Relaxed structures: MoSn2S6

A uniaxial stress strained MoSn2S6 along [0001]. Positive strain is tensile. The atoms and the rest of the lattice relaxed, so that the only stress is the imposed one.

MoSn2S6 (R-3), -0.5% uniaxial strain along [0001], relaxed in rev-vdW-DF2 (Quantum ESPRESSO):
{"group": "R-3", "cell": {"a": 6.401, "c": 16.427}, "sites": [["Mo", "3a", 0, 0, 0], ["S", "18f", 0.0007, 0.6919, 0.0854], ["Sn", "6c", 0, 0, 0.333]]}

MoSn2S6 (R-3), -1% uniaxial strain along [0001], relaxed in rev-vdW-DF2 (Quantum ESPRESSO):
{"group": "R-3", "cell": {"a": 6.406, "c": 16.345}, "sites": [["Mo", "3a", 0, 0, 0], ["S", "18f", 0.0007, 0.692, 0.0857], ["Sn", "6c", 0, 0, 0.333]]}

MoSn2S6 (R-3), -1.5% uniaxial strain along [0001], relaxed in rev-vdW-DF2 (Quantum ESPRESSO):
{"group": "R-3", "cell": {"a": 6.41, "c": 16.262}, "sites": [["Mo", "3a", 0, 0, 0], ["S", "18f", 0.0008, 0.3087, 0.086], ["Sn", "6c", 0, 0, 0.333]]}

MoSn2S6 (R-3), -1.5% uniaxial strain along [0001], other dimensions held, relaxed in rev-vdW-DF2 (Quantum ESPRESSO):
{"group": "R-3", "cell": {"a": 6.397, "c": 16.262}, "sites": [["Mo", "3a", 0, 0, 0], ["S", "18f", 0.0008, 0.692, 0.0862], ["Sn", "6c", 0, 0, 0.333]]}
